Relaxed structures: HfPbSe3Te

Biaxial strain was applied to HfPbSe3Te in the (0001) plane. Positive strain is tensile. The atoms and the rest of the lattice relaxed, so that the only stress is the imposed one.

HfPbSe3Te (P3m1), relaxed in r2SCAN+D3(BJ) (our DFT code):
{"group": "P3m1", "cell": {"a": 3.903, "c": 12.727}, "sites": [["Hf", "1a", 0, 0, 0.9867], ["Pb", "1a", 0, 0, 0.5033], ["Se", "1b", "1/3", "2/3", 0.6343], ["Se", "1c", "2/3", "1/3", 0.372], ["Se", "1c", "2/3", "1/3", 0.8738], ["Te", "1b", "1/3", "2/3", 0.1299]]}

HfPbSe3Te (P3m1), relaxed in r2SCAN+rVV10 (our DFT code):
{"group": "P3m1", "cell": {"a": 3.902, "c": 12.732}, "sites": [["Hf", "1a", 0, 0, 0.9867], ["Pb", "1a", 0, 0, 0.5033], ["Se", "1b", "1/3", "2/3", 0.6345], ["Se", "1c", "2/3", "1/3", 0.3717], ["Se", "1c", "2/3", "1/3", 0.8737], ["Te", "1b", "1/3", "2/3", 0.1301]]}

HfPbSe3Te (P3m1), relaxed in SCAN+rVV10 (VASP):
{"group": "P3m1", "cell": {"a": 3.893, "c": 12.761}, "sites": [["Hf", "1a", 0, 0, 0.9879], ["Pb", "1a", 0, 0, 0.5018], ["Se", "1b", "1/3", "2/3", 0.6331], ["Se", "1c", "2/3", "1/3", 0.3699], ["Se", "1c", "2/3", "1/3", 0.8764], ["Te", "1b", "1/3", "2/3", 0.1309]]}

HfPbSe3Te (P3m1), +0.8% biaxial strain in the (0001) plane, relaxed in r2SCAN+D3(BJ) (our DFT code):
{"group": "P3m1", "cell": {"a": 3.934, "c": 12.647}, "sites": [["Hf", "1a", 0, 0, 0.9869], ["Pb", "1a", 0, 0, 0.5031], ["Se", "1b", "1/3", "2/3", 0.634], ["Se", "1c", "2/3", "1/3", 0.3717], ["Se", "1c", "2/3", "1/3", 0.8745], ["Te", "1b", "1/3", "2/3", 0.1299]]}

HfPbSe3Te (P3m1), +0.8% biaxial strain in the (0001) plane, relaxed in rVV10 (our DFT code):
{"group": "P3m1", "cell": {"a": 4.008, "c": 12.487}, "sites": [["Hf", "1a", 0, 0, 0.9873], ["Pb", "1a", 0, 0, 0.5024], ["Se", "1b", "1/3", "2/3", 0.6394], ["Se", "1c", "2/3", "1/3", 0.3645], ["Se", "1c", "2/3", "1/3", 0.8726], ["Te", "1b", "1/3", "2/3", 0.1338]]}

HfPbSe3Te (P3m1), +0.8% biaxial strain in the (0001) plane, relaxed in r2SCAN+rVV10 (our DFT code):
{"group": "P3m1", "cell": {"a": 3.933, "c": 12.648}, "sites": [["Hf", "1a", 0, 0, 0.9868], ["Pb", "1a", 0, 0, 0.5031], ["Se", "1b", "1/3", "2/3", 0.6342], ["Se", "1c", "2/3", "1/3", 0.3714], ["Se", "1c", "2/3", "1/3", 0.8743], ["Te", "1b", "1/3", "2/3", 0.1301]]}

HfPbSe3Te (P3m1), +0.8% biaxial strain in the (0001) plane, relaxed in SCAN+rVV10 (VASP):
{"group": "P3m1", "cell": {"a": 3.923, "c": 12.674}, "sites": [["Hf", "1a", 0, 0, 0.9885], ["Pb", "1a", 0, 0, 0.5011], ["Se", "1b", "1/3", "2/3", 0.6326], ["Se", "1c", "2/3", "1/3", 0.3692], ["Se", "1c", "2/3", "1/3", 0.8773], ["Te", "1b", "1/3", "2/3", 0.1313]]}

HfPbSe3Te (P3m1), +0.8% biaxial strain in the (0001) plane, relaxed in HSE06+D3(BJ) (our DFT code):
{"group": "P3m1", "cell": {"a": 3.876, "c": 12.104}, "sites": [["Hf", "1a", 0, 0, 0.9878], ["Pb", "1a", 0, 0, 0.5023], ["Se", "1b", "1/3", "2/3", 0.6373], ["Se", "1c", "2/3", "1/3", 0.3665], ["Se", "1c", "2/3", "1/3", 0.8683], ["Te", "1b", "1/3", "2/3", 0.1378]]}

HfPbSe3Te (P3m1), +1.6% biaxial strain in the (0001) plane, relaxed in r2SCAN+D3(BJ) (our DFT code):
{"group": "P3m1", "cell": {"a": 3.966, "c": 12.56}, "sites": [["Hf", "1a", 0, 0, 0.987], ["Pb", "1a", 0, 0, 0.5027], ["Se", "1b", "1/3", "2/3", 0.6337], ["Se", "1c", "2/3", "1/3", 0.3713], ["Se", "1c", "2/3", "1/3", 0.8752], ["Te", "1b", "1/3", "2/3", 0.13]]}

HfPbSe3Te (P3m1), +1.6% biaxial strain in the (0001) plane, relaxed in rVV10 (our DFT code):
{"group": "P3m1", "cell": {"a": 4.04, "c": 12.392}, "sites": [["Hf", "1a", 0, 0, 0.9874], ["Pb", "1a", 0, 0, 0.5022], ["Se", "1b", "1/3", "2/3", 0.6393], ["Se", "1c", "2/3", "1/3", 0.364], ["Se", "1c", "2/3", "1/3", 0.8732], ["Te", "1b", "1/3", "2/3", 0.1339]]}

HfPbSe3Te (P3m1), +1.6% biaxial strain in the (0001) plane, relaxed in r2SCAN+rVV10 (our DFT code):
{"group": "P3m1", "cell": {"a": 3.964, "c": 12.556}, "sites": [["Hf", "1a", 0, 0, 0.987], ["Pb", "1a", 0, 0, 0.5027], ["Se", "1b", "1/3", "2/3", 0.634], ["Se", "1c", "2/3", "1/3", 0.371], ["Se", "1c", "2/3", "1/3", 0.875], ["Te", "1b", "1/3", "2/3", 0.1302]]}

HfPbSe3Te (P3m1), +1.6% biaxial strain in the (0001) plane, relaxed in SCAN+rVV10 (VASP):
{"group": "P3m1", "cell": {"a": 3.954, "c": 12.572}, "sites": [["Hf", "1a", 0, 0, 0.9882], ["Pb", "1a", 0, 0, 0.5012], ["Se", "1b", "1/3", "2/3", 0.6329], ["Se", "1c", "2/3", "1/3", 0.3692], ["Se", "1c", "2/3", "1/3", 0.8774], ["Te", "1b", "1/3", "2/3", 0.1311]]}

HfPbSe3Te (P3m1), +1.6% biaxial strain in the (0001) plane, relaxed in HSE06+D3(BJ) (our DFT code):
{"group": "P3m1", "cell": {"a": 3.907, "c": 12.022}, "sites": [["Hf", "1a", 0, 0, 0.988], ["Pb", "1a", 0, 0, 0.502], ["Se", "1b", "1/3", "2/3", 0.637], ["Se", "1c", "2/3", "1/3", 0.3663], ["Se", "1c", "2/3", "1/3", 0.869], ["Te", "1b", "1/3", "2/3", 0.1378]]}

HfPbSe3Te (P3m1), +2.4% biaxial strain in the (0001) plane, relaxed in r2SCAN+D3(BJ) (our DFT code):
{"group": "P3m1", "cell": {"a": 3.997, "c": 12.467}, "sites": [["Hf", "1a", 0, 0, 0.9872], ["Pb", "1a", 0, 0, 0.5024], ["Se", "1b", "1/3", "2/3", 0.6335], ["Se", "1c", "2/3", "1/3", 0.3709], ["Se", "1c", "2/3", "1/3", 0.8758], ["Te", "1b", "1/3", "2/3", 0.1301]]}

HfPbSe3Te (P3m1), +2.4% biaxial strain in the (0001) plane, relaxed in rVV10 (our DFT code):
{"group": "P3m1", "cell": {"a": 4.071, "c": 12.294}, "sites": [["Hf", "1a", 0, 0, 0.9875], ["Pb", "1a", 0, 0, 0.5019], ["Se", "1b", "1/3", "2/3", 0.6393], ["Se", "1c", "2/3", "1/3", 0.3635], ["Se", "1c", "2/3", "1/3", 0.8739], ["Te", "1b", "1/3", "2/3", 0.1339]]}

HfPbSe3Te (P3m1), +2.4% biaxial strain in the (0001) plane, relaxed in r2SCAN+rVV10 (our DFT code):
{"group": "P3m1", "cell": {"a": 3.996, "c": 12.459}, "sites": [["Hf", "1a", 0, 0, 0.9872], ["Pb", "1a", 0, 0, 0.5024], ["Se", "1b", "1/3", "2/3", 0.6339], ["Se", "1c", "2/3", "1/3", 0.3705], ["Se", "1c", "2/3", "1/3", 0.8756], ["Te", "1b", "1/3", "2/3", 0.1304]]}

HfPbSe3Te (P3m1), +2.4% biaxial strain in the (0001) plane, relaxed in SCAN+rVV10 (VASP):
{"group": "P3m1", "cell": {"a": 3.985, "c": 12.467}, "sites": [["Hf", "1a", 0, 0, 0.9878], ["Pb", "1a", 0, 0, 0.5013], ["Se", "1b", "1/3", "2/3", 0.6334], ["Se", "1c", "2/3", "1/3", 0.3691], ["Se", "1c", "2/3", "1/3", 0.8776], ["Te", "1b", "1/3", "2/3", 0.1308]]}

HfPbSe3Te (P3m1), +2.4% biaxial strain in the (0001) plane, relaxed in HSE06+D3(BJ) (our DFT code):
{"group": "P3m1", "cell": {"a": 3.937, "c": 11.931}, "sites": [["Hf", "1a", 0, 0, 0.9882], ["Pb", "1a", 0, 0, 0.5016], ["Se", "1b", "1/3", "2/3", 0.6367], ["Se", "1c", "2/3", "1/3", 0.3659], ["Se", "1c", "2/3", "1/3", 0.8696], ["Te", "1b", "1/3", "2/3", 0.1379]]}

HfPbSe3Te (P3m1), +2.4% biaxial strain in the (0001) plane, other dimensions held, relaxed in r2SCAN+D3(BJ) (our DFT code):
{"group": "P3m1", "cell": {"a": 3.997, "c": 12.727}, "sites": [["Hf", "1a", 0, 0, 0.9873], ["Pb", "1a", 0, 0, 0.5024], ["Se", "1b", "1/3", "2/3", 0.6313], ["Se", "1c", "2/3", "1/3", 0.3733], ["Se", "1c", "2/3", "1/3", 0.8779], ["Te", "1b", "1/3", "2/3", 0.1278]]}

HfPbSe3Te (P3m1), +2.4% biaxial strain in the (0001) plane, other dimensions held, relaxed in rVV10 (our DFT code):
{"group": "P3m1", "cell": {"a": 4.071, "c": 12.593}, "sites": [["Hf", "1a", 0, 0, 0.9879], ["Pb", "1a", 0, 0, 0.5016], ["Se", "1b", "1/3", "2/3", 0.6364], ["Se", "1c", "2/3", "1/3", 0.366], ["Se", "1c", "2/3", "1/3", 0.8765], ["Te", "1b", "1/3", "2/3", 0.1317]]}

HfPbSe3Te (P3m1), +2.4% biaxial strain in the (0001) plane, other dimensions held, relaxed in r2SCAN+rVV10 (our DFT code):
{"group": "P3m1", "cell": {"a": 3.996, "c": 12.732}, "sites": [["Hf", "1a", 0, 0, 0.9873], ["Pb", "1a", 0, 0, 0.5024], ["Se", "1b", "1/3", "2/3", 0.6315], ["Se", "1c", "2/3", "1/3", 0.3731], ["Se", "1c", "2/3", "1/3", 0.8778], ["Te", "1b", "1/3", "2/3", 0.1279]]}

HfPbSe3Te (P3m1), +2.4% biaxial strain in the (0001) plane, other dimensions held, relaxed in SCAN+rVV10 (VASP):
{"group": "P3m1", "cell": {"a": 3.985, "c": 12.779}, "sites": [["Hf", "1a", 0, 0, 0.9861], ["Pb", "1a", 0, 0, 0.5032], ["Se", "1b", "1/3", "2/3", 0.6323], ["Se", "1c", "2/3", "1/3", 0.3738], ["Se", "1c", "2/3", "1/3", 0.8784], ["Te", "1b", "1/3", "2/3", 0.1262]]}

HfPbSe3Te (P3m1), +2.4% biaxial strain in the (0001) plane, other dimensions held, relaxed in HSE06+D3(BJ) (our DFT code):
{"group": "P3m1", "cell": {"a": 3.937, "c": 12.173}, "sites": [["Hf", "1a", 0, 0, 0.9883], ["Pb", "1a", 0, 0, 0.5016], ["Se", "1b", "1/3", "2/3", 0.6346], ["Se", "1c", "2/3", "1/3", 0.3682], ["Se", "1c", "2/3", "1/3", 0.8716], ["Te", "1b", "1/3", "2/3", 0.1356]]}
